Relaxed structures: RbCl

In RbCl, every Cl atom was replaced by F, Br or I. Each began in the structure of RbCl, and the atoms and the lattice relaxed within its symmetry.

RbCl (R3m), relaxed in HSE06 (our DFT code):
{"group": "R3m", "cell": {"a": 4.599, "c": 24.171}, "sites": [["Cl", "3a", 0, 0, 0.4172], ["Cl", "3a", 0, 0, 0.5855], ["Rb", "3a", 0, 0, 0.0006], ["Rb", "3a", 0, 0, 0.169]]}

RbCl (R3m), relaxed in PBEsol (GPAW):
{"group": "R3m", "cell": {"a": 4.512, "c": 23.754}, "sites": [["Cl", "3a", 0, 0, 0.4174], ["Cl", "3a", 0, 0, 0.5853], ["Rb", "3a", 0, 0, 0.0007], ["Rb", "3a", 0, 0, 0.1689]]}

RbCl (R3m), relaxed in r2SCAN+D3(BJ)-ATM (our DFT code):
{"group": "R3m", "cell": {"a": 4.523, "c": 23.961}, "sites": [["Cl", "3a", 0, 0, 0.4146], ["Cl", "3a", 0, 0, 0.5827], ["Rb", "3a", 0, 0, 0.8312], ["Rb", "3a", 0, 0, 0.9992]]}

RbF (R3m), relaxed in HSE06 (our DFT code):
{"group": "R3m", "cell": {"a": 3.926, "c": 20.653}, "sites": [["F", "3a", 0, 0, 0.4174], ["F", "3a", 0, 0, 0.5853], ["Rb", "3a", 0, 0, 0.0003], ["Rb", "3a", 0, 0, 0.1694]]}

RbF (R3m), relaxed in PBEsol (GPAW):
{"group": "R3m", "cell": {"a": 3.867, "c": 20.377}, "sites": [["F", "3a", 0, 0, 0.4148], ["F", "3a", 0, 0, 0.5825], ["Rb", "3a", 0, 0, 0.8307], ["Rb", "3a", 0, 0, 0.9997]]}

RbF (R3m), relaxed in r2SCAN (our DFT code):
{"group": "R3m", "cell": {"a": 3.879, "c": 20.519}, "sites": [["F", "3a", 0, 0, 0.4176], ["F", "3a", 0, 0, 0.5851], ["Rb", "3a", 0, 0, 0.0004], ["Rb", "3a", 0, 0, 0.1692]]}

RbF (R3m), relaxed in r2SCAN+D3(BJ)-ATM (our DFT code):
{"group": "R3m", "cell": {"a": 3.858, "c": 20.453}, "sites": [["F", "3a", 0, 0, 0.4149], ["F", "3a", 0, 0, 0.5824], ["Rb", "3a", 0, 0, 0.8308], ["Rb", "3a", 0, 0, 0.9996]]}

RbF (R3m), relaxed in LDA (SIESTA):
{"group": "R3m", "cell": {"a": 3.755, "c": 19.809}, "sites": [["F", "3a", 0, 0, 0.4177], ["F", "3a", 0, 0, 0.585], ["Rb", "3a", 0, 0, 0.0005], ["Rb", "3a", 0, 0, 0.1691]]}

RbBr (R3m), relaxed in HSE06 (our DFT code):
{"group": "R3m", "cell": {"a": 4.817, "c": 25.349}, "sites": [["Br", "3a", 0, 0, 0.4171], ["Br", "3a", 0, 0, 0.5856], ["Rb", "3a", 0, 0, 0.0006], ["Rb", "3a", 0, 0, 0.169]]}

RbBr (R3m), relaxed in PBEsol (GPAW):
{"group": "R3m", "cell": {"a": 4.723, "c": 24.909}, "sites": [["Br", "3a", 0, 0, 0.4146], ["Br", "3a", 0, 0, 0.5827], ["Rb", "3a", 0, 0, 0.8311], ["Rb", "3a", 0, 0, 0.9993]]}

RbBr (R3m), relaxed in r2SCAN (our DFT code):
{"group": "R3m", "cell": {"a": 4.775, "c": 25.244}, "sites": [["Br", "3a", 0, 0, 0.4144], ["Br", "3a", 0, 0, 0.5829], ["Rb", "3a", 0, 0, 0.8311], ["Rb", "3a", 0, 0, 0.9993]]}

RbBr (R3m), relaxed in r2SCAN+D3(BJ)-ATM (our DFT code):
{"group": "R3m", "cell": {"a": 4.732, "c": 25.124}, "sites": [["Br", "3a", 0, 0, 0.4172], ["Br", "3a", 0, 0, 0.5856], ["Rb", "3a", 0, 0, 0.0008], ["Rb", "3a", 0, 0, 0.1688]]}

RbBr (R3m), relaxed in LDA (SIESTA):
{"group": "R3m", "cell": {"a": 4.581, "c": 24.36}, "sites": [["Br", "3a", 0, 0, 0.4149], ["Br", "3a", 0, 0, 0.5823], ["Rb", "3a", 0, 0, 0.8311], ["Rb", "3a", 0, 0, 0.9993]]}

RbI (R3m), relaxed in HSE06 (our DFT code):
{"group": "R3m", "cell": {"a": 5.139, "c": 27.123}, "sites": [["I", "3a", 0, 0, 0.4143], ["I", "3a", 0, 0, 0.583], ["Rb", "3a", 0, 0, 0.8311], ["Rb", "3a", 0, 0, 0.9993]]}

RbI (R3m), relaxed in PBEsol (GPAW):
{"group": "R3m", "cell": {"a": 5.028, "c": 26.641}, "sites": [["I", "3a", 0, 0, 0.4172], ["I", "3a", 0, 0, 0.5855], ["Rb", "3a", 0, 0, 0.0007], ["Rb", "3a", 0, 0, 0.1689]]}

RbI (R3m), relaxed in r2SCAN (our DFT code):
{"group": "R3m", "cell": {"a": 5.099, "c": 27.067}, "sites": [["I", "3a", 0, 0, 0.4142], ["I", "3a", 0, 0, 0.5831], ["Rb", "3a", 0, 0, 0.8312], ["Rb", "3a", 0, 0, 0.9993]]}

RbI (R3m), relaxed in r2SCAN+D3(BJ)-ATM (our DFT code):
{"group": "R3m", "cell": {"a": 5.046, "c": 26.922}, "sites": [["I", "3a", 0, 0, 0.417], ["I", "3a", 0, 0, 0.5858], ["Rb", "3a", 0, 0, 0.0008], ["Rb", "3a", 0, 0, 0.1688]]}

RbI (R3m), relaxed in LDA (SIESTA):
{"group": "R3m", "cell": {"a": 4.867, "c": 26.132}, "sites": [["I", "3a", 0, 0, 0.4176], ["I", "3a", 0, 0, 0.5853], ["Rb", "3a", 0, 0, 0.0007], ["Rb", "3a", 0, 0, 0.1687]]}

RbBr (R3m), held on the lattice of RbCl, relaxed in HSE06 (our DFT code):
{"group": "R3m", "cell": {"a": 4.599, "c": 24.171}, "sites": [["Br", "3a", 0, 0, 0.4145], ["Br", "3a", 0, 0, 0.5828], ["Rb", "3a", 0, 0, 0.8312], ["Rb", "3a", 0, 0, 0.9992]]}

RbBr (R3m), held on the lattice of RbCl, relaxed in PBEsol (GPAW):
{"group": "R3m", "cell": {"a": 4.512, "c": 23.753}, "sites": [["Br", "3a", 0, 0, 0.4174], ["Br", "3a", 0, 0, 0.5854], ["Rb", "3a", 0, 0, 0.0008], ["Rb", "3a", 0, 0, 0.1687]]}

RbBr (R3m), held on the lattice of RbCl, relaxed in r2SCAN (our DFT code):
{"group": "R3m", "cell": {"a": 4.56, "c": 24.064}, "sites": [["Br", "3a", 0, 0, 0.4172], ["Br", "3a", 0, 0, 0.5856], ["Rb", "3a", 0, 0, 0.0009], ["Rb", "3a", 0, 0, 0.1687]]}

RbBr (R3m), held on the lattice of RbCl, relaxed in r2SCAN+D3(BJ)-ATM (our DFT code):
{"group": "R3m", "cell": {"a": 4.523, "c": 23.961}, "sites": [["Br", "3a", 0, 0, 0.4172], ["Br", "3a", 0, 0, 0.5855], ["Rb", "3a", 0, 0, 0.0009], ["Rb", "3a", 0, 0, 0.1686]]}

RbBr (R3m), held on the lattice of RbCl, relaxed in LDA (SIESTA):
{"group": "R3m", "cell": {"a": 4.39, "c": 23.195}, "sites": [["Br", "3a", 0, 0, 0.4148], ["Br", "3a", 0, 0, 0.5824], ["Rb", "3a", 0, 0, 0.8314], ["Rb", "3a", 0, 0, 0.9991]]}
